Computed properties of Sn2Ge2S3Se3 (C2/m)

This crystal was modelled from Pb2Ge2S3Se3 (C2/m; itself made from Bi2Se3 by substitution) by replacing Pb by Sn.

Structure relaxed by rev-vdW-DF2 in the program VASP.

Computing times, on virtual CPUs of a shared server
Method | k-points | One run
rev-vdW-DF2 (VASP) | 8×4×8 | 2.2 min on 8 CPUs
One run is the wall time to compute the 10-atom cell from scratch, at fixed geometry with those k-points, plus any analysis of its bands, orbitals and charges, which differs between methods.

The density of states is a broadened average over interpolated bands, and can be 20% or more from the value at the Fermi level itself. The formation energy's elemental references include the S8 molecule.

data_Sn2Ge2S3Se3
_symmetry_space_group_name_H-M 'C2/m'
_symmetry_Int_Tables_number 12
_cell_length_a 18.387
_cell_length_b 3.859
_cell_length_c 6.553
_cell_angle_alpha 90
_cell_angle_beta 95.98
_cell_angle_gamma 90
loop_
_atom_site_label
_atom_site_fract_x
_atom_site_fract_y
_atom_site_fract_z
S1 0 0 0
S2 0.3341 0 0.1276
Ge1 0.0948 0 0.6985
Se1 0.1781 0 0.3934
Se2 0 0.5 0.5
Sn1 0.5961 0 0.1896

Method | Formation energy (eV/atom) | Volume per atom (Å³) | Density of states at E_F (states/eV per atom)
rev-vdW-DF2 | −0.347 | 23.12 | 0.38

It has no band gap in rev-vdW-DF2, and the states at the Fermi level are mainly S p, Se p and Ge s.